Monoclinic TaNbS5 from first principles

This crystal was modelled from Ta2O5 (C2/c) by replacing O by S, then replacing 50% of the Ta by Nb in an ordered pattern.

How was it computed?
r2SCAN: meta-GGA DFT (VASP), gave the structure
G0W0@PBE: many-body GW (VASP), at the r2SCAN geometry

Computing times, on virtual CPUs of a shared AMD EPYC server
Method | k-points | One run
r2SCAN (VASP) | 4×4×4 | not given
r2SCAN (GPAW) | 4×4×4 | 16 min on 8 CPUs
mBJ (VASP) | 4×4×4 | not given
TASK (VASP) | 4×4×4 | not given
LC-ωPBE (VASP) | 3×3×2 | not given
HSE06 (VASP) | 3×3×2 | not given
G0W0@PBE (VASP) | 3×3×2 | not given
evGW0@r2SCAN (VASP) | 2×2×2 | not given
PBEsol+DMFT (w2dynamics) | 6×6×6 | not given
One run is the wall time to compute the 14-atom cell from scratch, at fixed geometry with those k-points, plus any analysis of its bands, orbitals and charges, which differs between methods. DMFT's k-points and times are for primitive cells, which can have fewer atoms, and one run covers its bands and all the iterations of its loop.

The G0W0@PBE k-mesh misses a band edge, which was reached by a step of 0.13 eV along the r2SCAN bands. The formation energy's elemental references include the S8 molecule.

Where are the atoms?
The crystal is monoclinic (C2). Its primitive cell in extended XYZ format, in Å:
14
Lattice="7.591 -3.148 -0.1758 7.591 3.148 -0.1758 -1.768 0 6.5773" pbc="T T T"
S 6.265 -2.541 4.757
S 7.149 2.56 1.469
S 8.284 -0.581 2.916
S 5.124 0.578 3.321
S 6.014 -0.581 0.021
S 7.406 0.578 6.193
S 2.827 0.595 0.868
S 10.587 -0.595 5.346
S 11.471 0.595 2.069
S 1.943 -0.595 4.168
Ta 8.24 -1.312 5.339
Ta 4.29 -1.312 4.176
Nb 5.193 1.306 0.887
Nb 9.105 1.306 2.05

What is known of its stability?
At 0 K, the machine-learned potential PET-OMAD-S finds no imaginary vibration in a supercell of 28 atoms.

What does the calculation predict?
Property | Method and value
Band gap (eV) | r2SCAN gives 0.56, G0W0@PBE gives 0.93
Formation energy (eV/atom) | r2SCAN gives −0.905
Volume per atom (Å³) | r2SCAN gives 22.31
Harmonic-mean electron mass (m_e) | r2SCAN gives 0.275

In r2SCAN the gap is indirect; the valence edge is mainly S p; the conduction edge is mainly Nb d and Ta d. The self-consistent evGW0@r2SCAN in the program VASP gives a band gap of 1.02 eV. LC-ωPBE typically makes a semiconductor's gap 4.5 eV too wide. The hybrid LC-ωPBE in the program VASP disagrees on the band gap, giving 5.17 eV. Local-orbital PBEsol in the program GPAW disagrees on the band gap, giving 0.22 eV. Dynamical mean-field theory (PBEsol+DMFT in w2dynamics; U = 3 eV and J = 0.48 eV on Nb d; a static U of 3 eV on S p) describes the paramagnet at 600 K. Such results depend on U and J, and a gap is typically 0.6 eV off. The paramagnet is an insulator, whose states are 5% Nb d just below the gap and 47% just above. It has a gap of about 0.6 eV and no large unscreened d moment.